Relaxed structures: Au8Sn

Films of Au8Sn were cut with (100) or (110) faces. Each has the bulk's composition, and bare surfaces. Indices refer to the conventional cell of the ordered crystal (I4/mmm). On the cubic axes of the simpler crystal in which Sn and Au aren't told apart, (100) is of the type {110} and (110) is of the type {100}. The in-plane lattice was held at the bulk's, and all atoms relaxed.

Au8Sn (I4/mmm), relaxed in PBEsol (VASP):
{"group": "I4/mmm", "cell": {"a": 8.807, "c": 4.083}, "sites": [["Au", "8h", 0.1683, 0.1683, 0.5], ["Au", "8i", 0, 0.3352, 0], ["Sn", "2a", 0, 0, 0]]}

Au8Sn (I4/mmm), relaxed in PBEsol+D3(BJ)-ATM (our DFT code):
{"group": "I4/mmm", "cell": {"a": 8.682, "c": 4.09}, "sites": [["Au", "8h", 0.1679, 0.1679, 0.5], ["Au", "8i", 0, 0.3348, 0], ["Sn", "2a", 0, 0, 0]]}

The (100) surface of Au8Sn (I4/mmm), 8.8 Å film, relaxed in PBEsol (VASP):
18
Lattice="8.8094 0 0 0 4.0804 0 0 0 20.3711" pbc="T T F"
Au 2.809 0 6.638
Au 6 0 6.638
Au 0 0 6.746
Sn 4.405 2.04 7.591
Au 1.439 2.04 7.985
Au 7.37 2.04 7.985
Au 2.93 0 9.508
Au 5.879 0 9.508
Au 0 0 9.646
Au 4.405 2.04 10.725
Au 1.475 2.04 10.863
Au 7.335 2.04 10.863
Au 2.965 0 12.386
Au 5.844 0 12.386
Sn 0 0 12.78
Au 4.405 2.04 13.625
Au 1.595 2.04 13.733
Au 7.214 2.04 13.733

The (100) surface of Au8Sn (I4/mmm), 8.8 Å film, relaxed in PBEsol+D3(BJ)-ATM (our DFT code):
18
Lattice="8.6824 0 0 0 4.0898 0 0 0 20.3711" pbc="T T F"
Au 2.802 0 6.651
Au 5.88 0 6.651
Au 0 0 6.766
Sn 4.341 2.045 7.664
Au 1.428 2.045 7.995
Au 7.254 2.045 7.995
Au 2.886 0 9.514
Au 5.796 0 9.514
Au 0 0 9.645
Au 4.341 2.045 10.726
Au 1.455 2.045 10.857
Au 7.227 2.045 10.857
Au 2.913 0 12.376
Au 5.769 0 12.376
Sn 0 0 12.707
Au 4.341 2.045 13.605
Au 1.539 2.045 13.72
Au 7.143 2.045 13.72

The (100) surface of Au8Sn (I4/mmm), 8.8 Å film, relaxed in r2SCAN (our DFT code):
18
Lattice="8.9126 0 0 0 4.107 0 0 0 20.3711" pbc="T T F"
Au 2.808 0 6.594
Au 6.105 0 6.594
Au 0 0 6.709
Sn 4.456 2.054 7.393
Au 1.459 2.054 7.973
Au 7.454 2.054 7.973
Au 2.975 0 9.5
Au 5.938 0 9.5
Au 0 0 9.661
Au 4.456 2.054 10.71
Au 1.481 2.054 10.871
Au 7.431 2.054 10.871
Au 2.998 0 12.398
Au 5.915 0 12.398
Sn 0 0 12.978
Au 4.456 2.054 13.662
Au 1.649 2.054 13.777
Au 7.264 2.054 13.777

The (110) surface of Au8Sn (I4/mmm), 12.5 Å film, relaxed in PBEsol (VASP):
18
Lattice="6.5547 -0.0017 0 -1.269 3.878 0 0 0 23.4244" pbc="T T F"
Au 0 0 6.513
Au 3.917 1.282 6.606
Au 1.368 2.594 6.606
Sn -0.635 1.939 8.503
Au 1.997 0.654 8.68
Au 3.288 3.223 8.68
Au 0 0 10.66
Au 3.961 1.296 10.71
Au 1.325 2.58 10.71
Au 1.959 0.641 12.715
Au 3.326 3.235 12.715
Au -0.635 1.939 12.764
Au 3.923 1.284 14.744
Au 1.363 2.593 14.744
Sn 0 0 14.922
Au 2.003 0.655 16.818
Au 3.283 3.221 16.818
Au -0.635 1.939 16.912

The (110) surface of Au8Sn (I4/mmm), 12.5 Å film, relaxed in PBEsol+D3(BJ)-ATM (our DFT code):
18
Lattice="6.4709 -0.034 0 -1.272 3.8869 0 0 0 23.4244" pbc="T T F"
Au 0 0 6.565
Au 3.864 1.264 6.634
Au 1.335 2.589 6.634
Sn -0.636 1.943 8.548
Au 1.965 0.643 8.702
Au 3.234 3.21 8.702
Au 0 0 10.677
Au 3.903 1.277 10.715
Au 1.296 2.576 10.715
Au 1.932 0.632 12.709
Au -0.636 1.943 12.748
Au 3.267 3.221 12.709
Au 3.87 1.266 14.722
Au 1.329 2.586 14.722
Sn 0 0 14.877
Au 1.971 0.645 16.791
Au 3.228 3.208 16.791
Au -0.636 1.943 16.86

The (110) surface of Au8Sn (I4/mmm), 12.5 Å film, relaxed in r2SCAN (our DFT code):
18
Lattice="6.6283 0.0084 0 -1.2773 3.9034 0 0 0 23.4244" pbc="T T F"
Au 0 0 6.437
Au 3.957 1.295 6.551
Au 1.394 2.617 6.551
Sn -0.639 1.952 8.428
Au 2.02 0.661 8.661
Au 3.331 3.251 8.661
Au 0 0 10.635
Au 4.014 1.314 10.705
Au 1.337 2.598 10.705
Au 1.975 0.646 12.719
Au 3.376 3.265 12.719
Au -0.639 1.952 12.789
Au 3.97 1.299 14.763
Au 1.381 2.613 14.763
Sn 0 0 14.996
Au 2.032 0.665 16.873
Au 3.319 3.247 16.873
Au -0.639 1.952 16.987
